Zn3Se2Te (C222)

This crystal was modelled from Hg3Se2Te (C2; itself made from HgSe by substitution) by replacing Hg by Zn.

The geometry is from PBEsol (VASP, 450 eV cutoff) under symmetry constraints. Single-point runs followed with G0W0@HSE06 (VASP).

Computing times, on virtual CPUs of a shared AMD EPYC server
Method | k-points | One run
PBEsol (VASP) | 7×7×3 | not given
r2SCAN (our DFT code) | 7×7×3 | 65 s on 1 CPU
M11-L (VASP) | 7×7×3 | not given
HSE06 (our DFT code) | 4×4×2 | 49 s on 1 CPU
PBE0-1/3+SOC (our DFT code) | 4×4×2 | 4.7 min on 2 CPUs
G0W0@HSE06 (VASP) | 3×3×1 | not given
evGW0@PBEsol (VASP) | 3×3×1 | not given
One run is the wall time to compute the 6-atom cell from scratch, at fixed geometry with those k-points, plus any analysis of its bands, orbitals and charges, which differs between methods.

The G0W0@HSE06 gap is rough, as its basis and k-mesh aren't fully converged. Spin-orbit coupling is left out of the properties listed below, though the crystal holds Te. For the thermal conductivity, force constants were fitted to randomly displaced supercells, with k-meshes of their own, for the phonons' Boltzmann equation with three-phonon, four-phonon and isotope scattering. The crystal is perfect, ordered and at its 0 K volume, and conduction and scattering by electrons are left out. With r2SCAN or PBEsol, half of about 90 measured crystals came within a fifth and nine in ten within a factor of 2, not counting the softest and most anharmonic, for which no value is given. Heat that tunnels between modes is added, by Wigner's formula. A random alloy can conduct several times less than an ordered one, and tens of times less if its masses differ widely. A learned potential lacks long-range dipole forces, and is typically 10 to 25% from DFT.

The crystal is orthorhombic (C222). Its primitive cell in JSON:
{"lattice_angstrom": [[3.5632, -2.0041, 0.0002], [3.5632, 2.0041, 0.0002], [-0.0006, 0.0, 9.1634]], "species": ["Se", "Se", "Te", "Zn", "Zn", "Zn"], "fractional": [[0.0, 0.5, 0.1589], [0.5, 0.0, 0.8411], [0.5, 0.5, 0.5], [0.0, 0.5, 0.6803], [0.5, 0.0, 0.3197], [0.5, 0.5, 0.0]]}

Method | Band gap (eV) | Formation energy (eV/atom) | Volume per atom (Å³) | Mean lattice thermal conductivity at 300 K (W/(m K))
PBEsol | 0.16 | −0.420 | 21.81 | 4.09
G0W0@HSE06 | 1.44 | n/a | n/a | n/a

The PBEsol gap is so narrow that the bands may be crossed or inverted. The self-consistent evGW0@PBEsol in the program VASP gives a band gap of 1.01 eV. PBE0-1/3 typically makes a semiconductor's gap 1.1 eV too wide. The hybrid PBE0-1/3+SOC in our DFT code disagrees on the band gap, giving 2.17 eV. r2SCAN in our DFT code disagrees on the formation energy, giving −0.562 eV/atom.

At 0 K, PBEsol finds no imaginary vibration at the zone centre.